Relaxed structures: In5N3As2

Hydrostatic pressure was applied to In5N3As2. The atoms and the lattice relaxed at each pressure.

In5N3As2 (I4/mmm), unstable to distortion according to a learned potential, relaxed in PBEsol (VASP):
{"group": "I4/mmm", "cell": {"a": 3.544, "c": 27.859}, "sites": [["As", "4e", 0, 0, 0.1103], ["In", "2a", 0, 0, 0], ["In", "4e", 0, 0, 0.2106], ["In", "4e", 0, 0, 0.4191], ["N", "2b", 0, 0, 0.5], ["N", "4e", 0, 0, 0.2893]]}

In5N3As2 (I4/mmm), at 3 GPa, relaxed in r2SCAN (VASP):
{"group": "I4/mmm", "cell": {"a": 3.57, "c": 26.782}, "sites": [["As", "4e", 0, 0, 0.1074], ["In", "2a", 0, 0, 0], ["In", "4e", 0, 0, 0.21], ["In", "4e", 0, 0, 0.4154], ["N", "2b", 0, 0, 0.5], ["N", "4e", 0, 0, 0.2913]]}

In5N3As2 (I4/mmm), at 3 GPa, relaxed in PBEsol (VASP):
{"group": "I4/mmm", "cell": {"a": 3.52, "c": 27.328}, "sites": [["As", "4e", 0, 0, 0.1105], ["In", "2a", 0, 0, 0], ["In", "4e", 0, 0, 0.2104], ["In", "4e", 0, 0, 0.418], ["N", "2b", 0, 0, 0.5], ["N", "4e", 0, 0, 0.2903]]}

In5N3As2 (I4/mmm), at 6 GPa, relaxed in r2SCAN (VASP):
{"group": "I4/mmm", "cell": {"a": 3.555, "c": 26.204}, "sites": [["As", "4e", 0, 0, 0.1072], ["In", "2a", 0, 0, 0], ["In", "4e", 0, 0, 0.2099], ["In", "4e", 0, 0, 0.4135], ["N", "2b", 0, 0, 0.5], ["N", "4e", 0, 0, 0.2927]]}

In5N3As2 (I4/mmm), at 6 GPa, relaxed in PBEsol (VASP):
{"group": "I4/mmm", "cell": {"a": 3.509, "c": 26.717}, "sites": [["As", "4e", 0, 0, 0.1099], ["In", "2a", 0, 0, 0], ["In", "4e", 0, 0, 0.2101], ["In", "4e", 0, 0, 0.4165], ["N", "2b", 0, 0, 0.5], ["N", "4e", 0, 0, 0.2915]]}

In5N3As2 (I4/mmm), at 9 GPa, relaxed in r2SCAN (VASP):
{"group": "I4/mmm", "cell": {"a": 3.58, "c": 24.915}, "sites": [["As", "4e", 0, 0, 0.1059], ["In", "2a", 0, 0, 0], ["In", "4e", 0, 0, 0.21], ["In", "4e", 0, 0, 0.4049], ["N", "2b", 0, 0, 0.5], ["N", "4e", 0, 0, 0.2965]]}

In5N3As2 (I4/mmm), at 9 GPa, relaxed in PBEsol (VASP):
{"group": "I4/mmm", "cell": {"a": 3.507, "c": 26.002}, "sites": [["As", "4e", 0, 0, 0.1088], ["In", "2a", 0, 0, 0], ["In", "4e", 0, 0, 0.21], ["In", "4e", 0, 0, 0.4142], ["N", "2b", 0, 0, 0.5], ["N", "4e", 0, 0, 0.2932]]}

In5N3As2 (I4/mmm), at 12 GPa, relaxed in r2SCAN (VASP):
{"group": "I4/mmm", "cell": {"a": 3.562, "c": 24.631}, "sites": [["As", "4e", 0, 0, 0.1056], ["In", "2a", 0, 0, 0], ["In", "4e", 0, 0, 0.2099], ["In", "4e", 0, 0, 0.4029], ["N", "2b", 0, 0, 0.5], ["N", "4e", 0, 0, 0.2972]]}

In5N3As2 (I4/mmm), at 12 GPa, relaxed in PBEsol (VASP):
{"group": "I4/mmm", "cell": {"a": 3.534, "c": 24.802}, "sites": [["As", "4e", 0, 0, 0.1068], ["In", "2a", 0, 0, 0], ["In", "4e", 0, 0, 0.2101], ["In", "4e", 0, 0, 0.407], ["N", "2b", 0, 0, 0.5], ["N", "4e", 0, 0, 0.2968]]}
